Relaxed structures: TaMoN2

The outermost plane of N on both faces of a (10-10) film of TaMoN2 was replaced by C, P or As. The film has 12 atoms in its cell. They relaxed, at the in-plane lattice that an earlier step gave it.

A (10-10) film of TaMoN2, about 8 Å thick, relaxed in PBE (Quantum ESPRESSO):
12
Lattice="2.8923 0 0 0 5.7825 0 0 0 19.6918" pbc="T T F"
N 0 4.216 6.704
Ta 1.446 5.61 7.304
Mo 1.446 2.866 7.467
N 0 1.36 8.038
N 1.446 4.349 9.033
Ta 0 0 9.846
Mo 0 2.891 9.846
N 1.446 1.433 10.659
N 0 4.423 11.654
Mo 1.446 2.916 12.225
Ta 1.446 0.172 12.388
N 0 1.567 12.988

A (10-10) film of TaMoN2, about 8 Å thick, with C for the outermost N, relaxed in PBE (Quantum ESPRESSO):
12
Lattice="2.8923 0 0 0 5.7825 0 0 0 19.2831" pbc="T T F"
C 0 4.237 6.518
Ta 1.446 5.69 7.082
Mo 1.446 2.944 7.218
N 0 1.385 7.925
N 1.446 4.349 8.832
Ta 0 0 9.642
Mo 0 2.891 9.642
N 1.446 1.433 10.451
N 0 4.397 11.358
Mo 1.446 2.838 12.065
Ta 1.446 0.093 12.201
C 0 1.545 12.765

A (10-10) film of TaMoN2, about 8 Å thick, with P for the outermost N, relaxed in PBE (Quantum ESPRESSO):
12
Lattice="2.8923 0 0 0 5.7825 0 0 0 19.2831" pbc="T T F"
P 0 4.113 5.681
Ta 1.446 5.7 7.129
Mo 1.446 2.82 7.313
N 0 1.375 7.841
N 1.446 4.36 8.763
Ta 0 0 9.642
Mo 0 2.891 9.642
N 1.446 1.422 10.52
N 0 4.407 11.442
Mo 1.446 2.962 11.97
Ta 1.446 0.083 12.154
P 0 1.669 13.602

A (10-10) film of TaMoN2, about 8 Å thick, with As for the outermost N, relaxed in PBE (Quantum ESPRESSO):
12
Lattice="2.8923 0 0 0 5.7825 0 0 0 19.2831" pbc="T T F"
As 0 4.142 5.434
Ta 1.446 5.726 7.12
Mo 1.446 2.831 7.308
N 0 1.403 7.879
N 1.446 4.368 8.752
Ta 0 0 9.642
Mo 0 2.891 9.642
N 1.446 1.415 10.531
N 0 4.379 11.404
Mo 1.446 2.951 11.975
Ta 1.446 0.056 12.163
As 0 1.64 13.849
